Relaxed structures: Sc3ZnGa3Ge2

In Sc3ZnGa3Ge2, every Sc atom was replaced by Ti, Y or Zr. Each began in the structure of Sc3ZnGa3Ge2, and the atoms and the lattice relaxed within its symmetry.

Sc3ZnGa3Ge2 (P-62m), relaxed in AM05 (VASP):
{"group": "P-62m", "cell": {"a": 6.796, "c": 3.875}, "sites": [["Ga", "3g", 0, 0.2499, 0.5], ["Ge", "2d", "1/3", "2/3", 0.5], ["Sc", "3f", 0, 0.6018, 0], ["Zn", "1a", 0, 0, 0]]}

Ti3ZnGa3Ge2 (P-62m), relaxed in PBEsol (our DFT code):
{"group": "P-62m", "cell": {"a": 6.668, "c": 3.572}, "sites": [["Ga", "3g", 0, 0.2633, 0.5], ["Ge", "2d", "1/3", "2/3", 0.5], ["Ti", "3f", 0, 0.6108, 0], ["Zn", "1a", 0, 0, 0]]}

Ti3ZnGa3Ge2 (P-62m), relaxed in AM05 (VASP):
{"group": "P-62m", "cell": {"a": 6.671, "c": 3.566}, "sites": [["Ga", "3g", 0, 0.2631, 0.5], ["Ge", "2d", "1/3", "2/3", 0.5], ["Ti", "3f", 0, 0.6106, 0], ["Zn", "1a", 0, 0, 0]]}

Y3ZnGa3Ge2 (P-62m), relaxed in AM05 (VASP):
{"group": "P-62m", "cell": {"a": 7.038, "c": 4.076}, "sites": [["Ga", "3g", 0, 0.2445, 0.5], ["Ge", "2d", "1/3", "2/3", 0.5], ["Y", "3f", 0, 0.6009, 0], ["Zn", "1a", 0, 0, 0]]}

Zr3ZnGa3Ge2 (P-62m), relaxed in PBEsol (our DFT code):
{"group": "P-62m", "cell": {"a": 6.865, "c": 3.753}, "sites": [["Ga", "3g", 0, 0.2599, 0.5], ["Ge", "2d", "1/3", "2/3", 0.5], ["Zn", "1a", 0, 0, 0], ["Zr", "3f", 0, 0.6111, 0]]}

Zr3ZnGa3Ge2 (P-62m), relaxed in AM05 (VASP):
{"group": "P-62m", "cell": {"a": 6.864, "c": 3.751}, "sites": [["Ga", "3g", 0, 0.2594, 0.5], ["Ge", "2d", "1/3", "2/3", 0.5], ["Zn", "1a", 0, 0, 0], ["Zr", "3f", 0, 0.6109, 0]]}

Ti3ZnGa3Ge2 (P-62m), held on the lattice of Sc3ZnGa3Ge2, relaxed in r2SCAN (our DFT code):
{"group": "P-62m", "cell": {"a": 6.833, "c": 3.909}, "sites": [["Ga", "3g", 0, 0.2585, 0.5], ["Ge", "2d", "1/3", "2/3", 0.5], ["Ti", "3f", 0, 0.6111, 0], ["Zn", "1a", 0, 0, 0]]}

Ti3ZnGa3Ge2 (P-62m), held on the lattice of Sc3ZnGa3Ge2, relaxed in PBEsol (our DFT code):
{"group": "P-62m", "cell": {"a": 6.793, "c": 3.872}, "sites": [["Ga", "3g", 0, 0.2577, 0.5], ["Ge", "2d", "1/3", "2/3", 0.5], ["Ti", "3f", 0, 0.6082, 0], ["Zn", "1a", 0, 0, 0]]}

Ti3ZnGa3Ge2 (P-62m), held on the lattice of Sc3ZnGa3Ge2, relaxed in AM05 (VASP):
{"group": "P-62m", "cell": {"a": 6.795, "c": 3.876}, "sites": [["Ga", "3g", 0, 0.2571, 0.5], ["Ge", "2d", "1/3", "2/3", 0.5], ["Ti", "3f", 0, 0.6074, 0], ["Zn", "1a", 0, 0, 0]]}
